Relaxed structures: HfZrO4

In HfZrO4, one Zr atom in 8 was replaced by Y or Ta. All runs used one cell of 48 atoms, in which the atoms and the lattice relaxed.

Y substituting for Zr in HfZrO4 (Pmmn), 1 in 8, relaxed in PBEsol:
{"group": "Fmm2", "cell": {"a": 7.179, "b": 14.377, "c": 20.685}, "sites": [["Hf", "4a", 0, 0, 0.4385], ["Hf", "4a", 0, 0, 0.9378], ["Hf", "8c", 0, 0.2499, 0.937], ["Hf", "16e", 0.2475, 0.1248, 0.0623], ["O", "8b", 0.25, 0.25, 0.1111], ["O", "8b", 0.25, 0.25, 0.2366], ["O", "8b", 0.25, 0.25, 0.3629], ["O", "8b", 0.25, 0.25, 0.4869], ["O", "8c", 0, 0.1243, 0.0102], ["O", "8c", 0, 0.1246, 0.8872], ["O", "8c", 0, 0.1249, 0.3886], ["O", "8c", 0, 0.1253, 0.6374], ["O", "8c", 0, 0.1253, 0.5129], ["O", "8c", 0, 0.1275, 0.2631], ["O", "8c", 0, 0.13, 0.1321], ["O", "8c", 0, 0.1311, 0.763], ["O", "8d", 0.235, 0, 0.743], ["O", "8d", 0.2442, 0, 0.6118], ["O", "8d", 0.2479, 0, 0.3651], ["O", "8d", 0.2494, 0, 0.9882], ["Y", "4a", 0, 0, 0.1882], ["Zr", "4a", 0, 0, 0.6873], ["Zr", "8c", 0, 0.2495, 0.1868], ["Zr", "16e", 0.2489, 0.1242, 0.8127]]}

Ta substituting for Zr in HfZrO4 (Pmmn), 1 in 8, spin-polarized, relaxed in PBEsol:
{"group": "Fmm2", "cell": {"a": 7.148, "b": 14.294, "c": 20.639}, "sites": [["Hf", "4a", 0, 0, 0.4372], ["Hf", "4a", 0, 0, 0.9375], ["Hf", "8c", 0, 0.2499, 0.9379], ["Hf", "16e", 0.2486, 0.1248, 0.5625], ["O", "8b", 0.25, 0.25, 0.1127], ["O", "8b", 0.25, 0.25, 0.2384], ["O", "8b", 0.25, 0.25, 0.3635], ["O", "8b", 0.25, 0.25, 0.488], ["O", "8c", 0, 0.122, 0.1385], ["O", "8c", 0, 0.122, 0.7619], ["O", "8c", 0, 0.1247, 0.5119], ["O", "8c", 0, 0.1251, 0.3873], ["O", "8c", 0, 0.1251, 0.888], ["O", "8c", 0, 0.1254, 0.0133], ["O", "8c", 0, 0.1256, 0.2616], ["O", "8c", 0, 0.1257, 0.6364], ["O", "8d", 0.2425, 0, 0.2357], ["O", "8d", 0.2473, 0, 0.6128], ["O", "8d", 0.2494, 0, 0.8626], ["O", "8d", 0.25, 0, 0.4876], ["Ta", "4a", 0, 0, 0.1874], ["Zr", "4a", 0, 0, 0.6868], ["Zr", "8c", 0, 0.2496, 0.1876], ["Zr", "16e", 0.2491, 0.1254, 0.3125]]}
